Crystal record: PbSnZnS3 (P3m1)

PbSnZnS3 was modelled from PbSnZnTe3 (P3m1; itself made from PbTe by substitution) by replacing Te by S.

Structure relaxed by rev-vdW-DF2 in the program VASP.

Computing times, on virtual CPUs of a shared server
Method | k-points | One run
rev-vdW-DF2 (VASP) | 12×12×4 | 3.9 min on 1 CPU
One run is the wall time to compute the 6-atom cell from scratch, at fixed geometry with those k-points, plus any analysis of its bands, orbitals and charges, which differs between methods.

Spin-orbit coupling is left out of the properties listed below, though the crystal holds Pb. The formation energy's elemental references include the S8 molecule.

data_PbSnZnS3
_symmetry_space_group_name_H-M 'P3m1'
_symmetry_Int_Tables_number 156
_cell_length_a 3.945
_cell_length_b 3.945
_cell_length_c 10.215
_cell_angle_alpha 90
_cell_angle_beta 90
_cell_angle_gamma 120
loop_
_atom_site_label
_atom_site_fract_x
_atom_site_fract_y
_atom_site_fract_z
Zn1 0.3333 0.6667 0.8572
Sn1 0 0 0.527
S1 0 0 0.9447
S2 0.6667 0.3333 0.6764
S3 0.3333 0.6667 0.3267
Pb1 0.6667 0.3333 0.168

Property | rev-vdW-DF2
Band gap (eV) | 0.08
Formation energy (eV/atom) | −0.571
Volume per atom (Å³) | 22.94